Magnetic moments of Zn2BiVO6 (P-1)

The starting structure is Materials Project mp-1105584.

Method
VASP relaxed the atoms and the lattice in PBE+U, with PBE PAW potentials (O, V_pv, Zn, Bi), a 520 eV cutoff, Gaussian smearing of 0.05 eV, U = 3.25 eV on V d and 4×4×3 k-points along the computed cell's own vectors. r2SCAN was run once at that geometry, with no U, from the same starting spins. The spins are collinear and spin–orbit coupling is left out, so no moment has an orbital part. An atom's moment is the part within a sphere round it, so the atoms' moments needn't add up to the cell's.

Computing times, on virtual CPUs of a shared Intel Xeon server
Method | k-points | Work | Runs | Total CPU time
PBE+U (VASP) | 4×4×3 | 1 cell of 20 atoms, relaxed | 3 | 84 min
r2SCAN (VASP) | 4×4×3 | 1 cell of 20 atoms, fixed geometry | 1 | 58 min
A total includes any relaxation, mostly from another method's geometry, and further runs for band edges, spin states, other properties or references, whose cells and meshes can differ.

The PBE+U formation energy is against the pure elements, each relaxed by the same method but with no U on V. It includes the fitted corrections of Wang et al. (2021) that the Materials Project uses: −0.687 eV for each O and −1.700 eV for each V. In a test on known compounds, such values lay typically 0.05 eV per atom from measured enthalpies, and over 0.18 in one case of ten. It doesn't show whether the crystal is stable against other compounds.

Structure
The crystal is triclinic (P-1). Its 20-atom cell in POSCAR format:
Zn2BiVO6
1.0
5.8149 0.0006 -0.0237
1.1121 6.8479 0.0192
1.3119 0.949 6.8578
O V Zn Bi
12 2 4 2
Direct
0.8657 0.3386 0.8793
0.1343 0.6614 0.1207
0.8573 0.0164 0.2266
0.1427 0.9836 0.7734
0.3557 0.1893 0.9959
0.6443 0.8107 0.0041
0.3452 0.8978 0.3811
0.6548 0.1022 0.6189
0.0121 0.3146 0.3972
0.9879 0.6854 0.6028
0.4427 0.6149 0.6973
0.5573 0.3851 0.3027
0.7701 0.1987 0.3871
0.2299 0.8013 0.6129
0.72 0.0943 0.9104
0.28 0.9057 0.0896
0.2782 0.3879 0.1729
0.7218 0.6121 0.8271
0.7844 0.7044 0.2845
0.2156 0.2956 0.7155

Spin moments in μB, in the same order of atoms:
PBE+U: 0.00 0.00 0.00 0.00 0.00 0.00 0.00 0.00 0.00 0.00 0.00 0.00 0.00 0.00 0.00 0.00 0.00 0.00 0.00 0.00
r2SCAN: 0.00 0.00 0.00 0.00 0.00 0.00 0.00 0.00 0.00 0.00 0.00 0.00 0.00 0.00 0.00 0.00 0.00 0.00 0.00 0.00

Results
Property | Method and value
Net spin moment of the 20-atom cell | PBE+U gives 0.00 μB, r2SCAN gives 0.01 μB
Formation energy | PBE+U gives −1.988 eV/atom
Volume | PBE+U gives 13.66 Å³ per atom

In PBE+U the state given has no atom with a moment of 0.1 μB or more, and a gap at the computed k-points. Its spins started with sizes of 3 μB on V. The crystal was first relaxed from a start with parallel spins, and one other pattern of signs was then tried at that geometry. That ended with much the same moments as the first. An order that wasn't tried may lie lower. The relaxation kept the symmetry of the atoms and their starting spins. Any distortions of under 0.02 Å were then averaged out.